Crystal record: FeGaGe (F-43m)

This crystal was derived from CoGaGe (F-43m) by replacing Co by Fe.

Method
r2SCAN: meta-GGA DFT (our DFT code), gave the structure
HSE06: hybrid DFT (our DFT code), relaxed for itself
PBEsol: plane-wave DFT (our DFT code), relaxed for itself

Computing times, on virtual CPUs of a shared AMD EPYC server
Method | k-points | One run
r2SCAN (our DFT code) | 11×11×11 | 21 s on 1 CPU
r2SCAN (GPAW) | 11×11×11 | not given
PBEsol (our DFT code) | 11×11×11 | 13 s on 1 CPU
SCAN (GPAW) | 11×11×11 | not given
HSE06 (our DFT code) | 9×9×9 | 35 s on 2 CPUs
HISS (our DFT code) | 9×9×9 | 43 s on 2 CPUs
RPA@r2SCAN (VASP) | n/a | not given
PBEsol+DMFT (w2dynamics) | 18×18×18 | not given
One run is the wall time to compute the 3-atom cell from scratch, at fixed geometry with those k-points, plus any analysis of its bands, orbitals and charges, which differs between methods. The RPA's time for a cell covers about twenty starts of its program, on the primitive cell and several k-meshes, which count as one run. DMFT's k-points and times are for primitive cells, which can have fewer atoms, and one run covers its bands and all the iterations of its loop.

The properties listed below are for a state with no moment on Fe. HSE06 tends to make a metal's bands too wide and its moments too large, so a GGA is often nearer to measurement. The density of states is a broadened average over interpolated bands, and can be 20% or more from the value at the Fermi level itself.

Properties
Property | Method and value
Formation energy (eV/atom) | r2SCAN gives 0.260, HSE06 gives 0.589, PBEsol gives −0.016
Volume per atom (Å³) | r2SCAN gives 14.71, HSE06 gives 14.61, PBEsol gives 14.58
Bulk modulus (GPa) | HSE06 gives 134, PBEsol gives 140
Density of states at E_F (states/eV per atom) | r2SCAN gives 0.84, HSE06 gives 0.70, PBEsol gives 0.84
Shear modulus (GPa) | PBEsol gives 42
Debye temperature from elasticity (K) | PBEsol gives 323

It has no band gap in r2SCAN, and the states at the Fermi level are mainly Fe d. It has none in HSE06 or HISS either. The machine-learned potential SevenNet-l3i5 disagrees on the Debye temperature from elasticity, giving 129 K. Dynamical mean-field theory (PBEsol+DMFT in w2dynamics; U = 6.6 eV and J = 0.82 eV on Fe d) describes the paramagnet at 600 K. Such results depend on U and J. The paramagnet is a Fermi liquid. It has a mass enhancement of 1.7 and no large unscreened d moment.

Stability
At 0 K, r2SCAN finds no imaginary vibration at the zone centre, though the machine-learned potential SevenNet-l3i5 finds a vibration that is very soft or unstable. In r2SCAN it is unstable against its elements. The RPA's numerical error is about 5 meV per atom in a crystal with a clear gap and 15 in one without, or at times three times that, so it doesn't resolve smaller differences. Its formation energies count from magnetic elements whose own energies can be 0.1 to 0.2 eV per atom off. In RPA@r2SCAN (VASP), at the r2SCAN geometry, this crystal's formation energy from the elements is 0.093 eV/atom.

Structure
{"space_group": "F-43m (No. 216)", "abc_angstrom": [5.609, 5.609, 5.609], "angles": [90, 90, 90], "sites": [["Fe", "4a", 0, 0, 0], ["Ga", "4c", 0.25, 0.25, 0.25], ["Ge", "4d", 0.25, 0.25, 0.75]]}